Computed properties of MgTi2Ir (Fm-3m)

This crystal was built from MgSc2Ir (Fm-3m) by replacing Sc by Ti.

Our DFT code relaxed the cell in r2SCAN, with our DFT code's soft PAW datasets, plane waves to 500 eV, Gaussian smearing of 0.1 eV. A copy was also relaxed with PBEsol (our DFT code).

Computing times, on virtual CPUs of a shared AMD EPYC server
Method | k-points | One run
r2SCAN (our DFT code) | 9×9×9 | 14 s on 1 CPU
PBEsol (our DFT code) | 9×9×9 | 9.6 s on 1 CPU
r2SCAN+SOC (our DFT code) | 9×9×9 | 27 s on 1 CPU
HSE06 (our DFT code) | 7×7×7 | 25 s on 2 CPUs
RPA@r2SCAN (VASP) | n/a | not given
PBEsol+DMFT (w2dynamics) | 16×16×16 | not given
One run is the wall time to compute the 4-atom cell from scratch, at fixed geometry with those k-points, plus any analysis of its bands, orbitals and charges, which differs between methods. The RPA's time for a cell covers about twenty starts of its program, on the primitive cell and several k-meshes, which count as one run. DMFT's k-points and times are for primitive cells, which can have fewer atoms, and one run covers its bands and all the iterations of its loop.

The plasma energy is the unscreened one, from the bands' slopes on the Fermi surface, which was sampled on a fine grid of its own, and not on the k-mesh. It is not the plasmon's energy, which is shifted by transitions between bands. Among metals that have been measured, Drude fits to optical data mostly come within 10% of such values for simple and noble metals. They are up to about 40% lower for transition metals and their compounds, and lower still for strongly correlated ones. Spin-orbit coupling can matter with Ir: in tests on metals with 5d elements, it lowered the plasma energy by 5% typically and 17% at most. The resistivity is only the part that phonons cause in a perfect, ordered crystal, by the Boltzmann equation with harmonic phonons and no thermal expansion. In tests, half of 74 compounds measured 1.1 to 2 times r2SCAN's value, or 1.2 to 2.1 times PBEsol's, in part from their defects. A quarter measured more, carbides often several times as much, and a few about a third less than was computed. Spin-orbit coupling is left out, and can matter with Ir: in tests with Ta, W, Re, Ir and Pt, leaving it out put the resistivity 4 to 36% low. With a mean free path under about 3 nm a real metal's resistivity begins to saturate. That is left out, and may be why PBEsol puts titanium's and vanadium's about 25% high. Vanadium's is 60% high in r2SCAN, which makes its coupling too strong.

data_MgTi2Ir
_symmetry_space_group_name_H-M 'Fm-3m'
_symmetry_Int_Tables_number 225
_cell_length_a 6.338
_cell_length_b 6.338
_cell_length_c 6.338
_cell_angle_alpha 90
_cell_angle_beta 90
_cell_angle_gamma 90
loop_
_atom_site_label
_atom_site_fract_x
_atom_site_fract_y
_atom_site_fract_z
Mg1 0 0 0
Ti1 0.25 0.25 0.25
Ir1 0 0 0.5

Method | Formation energy (eV/atom) | Volume per atom (Å³) | Resistivity from phonons at 300 K (mean over directions), in μΩ cm | Drude plasma energy (mean over directions), in eV
r2SCAN | −0.401 | 15.91 | 96.9 | 3.05
PBEsol | −0.330 | 15.64 | 91.5 | 2.97

It has no band gap in r2SCAN, and the states at the Fermi level are mainly Ti d. It has none in HSE06 either. Dynamical mean-field theory (PBEsol+DMFT in w2dynamics; U = 3.7 eV and J = 0.57 eV on Ti d) describes the paramagnet at 600 K. Such results depend on U and J. The paramagnet is a Fermi liquid. It has a mass enhancement of 1.3 and no large unscreened d moment.

At 0 K, r2SCAN finds no imaginary vibration in a supercell of 256 atoms. The RPA's numerical error is about 5 meV per atom in a crystal with a clear gap and 15 in one without, or at times three times that, so it doesn't resolve smaller differences. In RPA@r2SCAN (VASP), at the r2SCAN geometry, this crystal's formation energy from the elements is −0.368 eV/atom.